Crystal record: Sr3CdNb2O9 (P-3m1)

Sr3CdNb2O9 was derived from Ba3MgNb2O9 (P-3m1) by replacing Ba by Sr, then replacing Mg by Cd.

How was it computed?
Structure relaxed by PBE in our DFT code. Also run on that structure: the hybrid HSE06@PBE (GPAW). Relaxed separately: the machine-learned potential MACE-MPA-0+D3(BJ).

Computing times, on virtual CPUs of a shared Intel Xeon (Granite Rapids) server
Method | k-points | One run
PBE (our DFT code) | 5×5×3 | 18 s on 1 CPU
r2SCAN+rVV10 (our DFT code) | 5×5×3 | 44 s on 1 CPU
HSE06@PBE (GPAW) | 3×3×2 | not given
MACE-MPA-0+D3(BJ) | n/a | under 1 s on 1 CPU
One run is the wall time to compute the 15-atom cell from scratch, at fixed geometry with those k-points, plus any analysis of its bands, orbitals and charges, which differs between methods.

A machine-learned potential finds that this structure, once disturbed, distorts and gains at least 43 meV per atom.

Where are the atoms?
The crystal is trigonal (P-3m1). Its primitive cell in POSCAR format:
Sr3CdNb2O9
1.0
2.901 0 5.0246
2.901 0 -5.0246
0 7.3824 0
O Cd Nb Sr
9 1 2 3
Direct
0.8285 0.1715 0.6932
0.8285 0.657 0.6932
0.343 0.1715 0.6932
0.657 0.8285 0.3068
0.1715 0.343 0.3068
0.1715 0.8285 0.3068
0.5 0 0
0 0.5 0
0.5 0.5 0
0 0 0.5
0.3333 0.6667 0.1745
0.6667 0.3333 0.8255
0 0 0
0.3333 0.6667 0.7035
0.6667 0.3333 0.2965

What does the calculation predict?
Property | Method and value
Band gap (eV) | PBE gives 2.98, HSE06@PBE gives 4.80
Formation energy (eV/atom) | PBE gives −2.631, MACE-MPA-0+D3(BJ) gives −2.789
Volume per atom (Å³) | PBE gives 14.35, MACE-MPA-0+D3(BJ) gives 14.29
Harmonic-mean electron mass (m_e) | PBE gives 0.888
Highest TO phonon at Γ (cm⁻¹) | PBE gives 831, MACE-MPA-0+D3(BJ) gives 834

In PBE the gap is indirect; the valence edge is mainly O p; the conduction edge is mainly Nb d.

What is known of its stability?
At 0 K, PBE finds it unstable, with imaginary vibration at the zone centre (down to 159i cm⁻¹).